Tetragonal Ga2MoWO8F2 from first principles

Ga2MoWO8F2 was built from GaMoO4F (P4/nmm) by replacing 50% of the Mo by W in an ordered pattern.

Structure relaxed by HSE06 in our DFT code. Also run on that structure: mBJ (VASP). Relaxed separately: r2SCAN (our DFT code) and the machine-learned potential PET-OMat-S.

Computing times, on virtual CPUs of a shared Intel Xeon server
Method | k-points | One run
HSE06 (our DFT code) | 4×4×6 | 5.8 min on 2 CPUs
r2SCAN (our DFT code) | 4×4×6 | 1.8 min on 1 CPU
mBJ (VASP) | 4×4×6 | not given
DD-RSH-CAM (our DFT code) | 2×2×3 | 3.3 min on 1 CPU
HSE06+BSE (VASP) | 4×4×6 | not given
PET-OMat-S | n/a | under 1 s on 1 CPU
One run is the wall time to compute the 14-atom cell from scratch, at fixed geometry with those k-points, plus any analysis of its bands, orbitals and charges, which differs between methods. One run of DD-RSH-CAM (our DFT code) leaves out the run for its permittivity. The time of a method with +BSE in its name includes its semilocal bands and screening, but not the run whose gap it borrows.

Spin-orbit coupling is left out of the properties listed below, though the crystal holds W.

Tetragonal, P-4m2 (No. 115), with a = 6.769 Å, c = 4.039 Å
O 4k (1/2, 0.286, 0.241), 4j (0.216, 0, 0.245)
F 2g (0, 1/2, 0.257)
Ga 2g (1/2, 0, 0.265)
W 1a (0, 0, 0)
Mo 1b (1/2, 1/2, 0)

Ga has 2 F at 1.93 to 2.11 and 4 O at 1.93 to 1.94 Å; Mo has 4 O at 1.75 Å; W has 4 O at 1.76 Å.

Property | Method and value
Band gap (eV) | HSE06 gives 4.84, r2SCAN gives 3.63, mBJ gives 4.31
Formation energy (eV/atom) | HSE06 gives −2.116, r2SCAN gives −2.269
Volume per atom (Å³) | HSE06 gives 13.22, r2SCAN gives 13.07, PET-OMat-S gives 13.76
Bulk modulus (GPa) | PET-OMat-S gives 79
Harmonic-mean electron mass (m_e) | r2SCAN gives 1.561
Harmonic-mean hole mass (m_e) | r2SCAN gives 2.26
Shear modulus (GPa) | PET-OMat-S gives 40
Debye temperature from elasticity (K) | PET-OMat-S gives 389

In HSE06 the gap is indirect. The hybrid DD-RSH-CAM in our DFT code disagrees on the band gap, giving 6.86 eV. PBEsol in our DFT code disagrees on the bulk modulus, giving 101 GPa. Excitons were added by the Bethe-Salpeter equation (HSE06+BSE, in VASP), on PBEsol bands moved rigidly to the gap of HSE06. In tests, such excitons' binding energies lay up to 35% above those of published calculations. The ions are held still. In a polar crystal their screening weakens the real binding, at times severalfold if it is well under 1 eV. The equation's k-mesh and limited bands can put its refractive index 5% off, or 10% near the absorption edge. HSE06's gap is often 1 to 3 eV too narrow in a wide-gap crystal, and about 1 eV in a thin film, which puts the excitons too low by as much, and an index up to 15% too high. In HSE06+BSE, the lowest direct exciton's binding energy is 1.70 eV and the mean refractive index at 589 nm is 1.90. The binding energy counts from the smallest direct gap, and that exciton is dark or weak.

At 0 K, HSE06 finds it unstable, with imaginary vibration at the zone centre (down to 44i cm⁻¹).